SrZnSeTe (R3m)

SrZnSeTe was built from CaZnSeTe (R3m; itself made from CaTe by substitution) by replacing Ca by Sr.

PBEsol: plane-wave DFT (VASP), gave the structure
PET-OMat-S: machine-learned potential, relaxed for itself

Computing times, on virtual CPUs of a shared server
Method | k-points | One run
PBEsol (VASP) | 11×11×11 | 5.6 min on 1 CPU
PET-OMat-S | n/a | under 1 s on 1 CPU
One run is the wall time to compute the 4-atom cell from scratch, at fixed geometry with those k-points, plus any analysis of its bands, orbitals and charges, which differs between methods.

A machine-learned potential finds that this structure, once disturbed, distorts and gains at least 145 meV per atom. Spin-orbit coupling is left out of the properties listed below, though the crystal holds Te. In PBEsol, the valence edge lies off the points of symmetry and was only roughly located, which at times puts the hole mass 10% or more off.

The crystal is trigonal, R3m (No. 160, hexagonal axes), with a = 4.222 Å, c = 20.653 Å. Its sites are Sr 3a (0, 0, 0.0083); Zn 3a (0, 0, 0.4992); Se 3a (0, 0, 0.7602); Te 3a (0, 0, 0.2323). Sr has 3 Se at 3.01 and 3 Te at 3.32 Å; Zn has 3 Se at 2.86 and 3 Te at 2.80 Å.

At 0 K, PET-OMat-S finds it unstable against strain.

Property | PBEsol | PET-OMat-S
Band gap (eV) | 0.97 | n/a
Formation energy (eV/atom) | −0.971 | −0.988
Volume per atom (Å³) | 26.56 | 28.12
Harmonic-mean electron mass (m_e) | 0.284 | n/a
Harmonic-mean hole mass (m_e) | 0.45 | n/a

In PBEsol the gap is indirect; the valence edge is mainly Te p.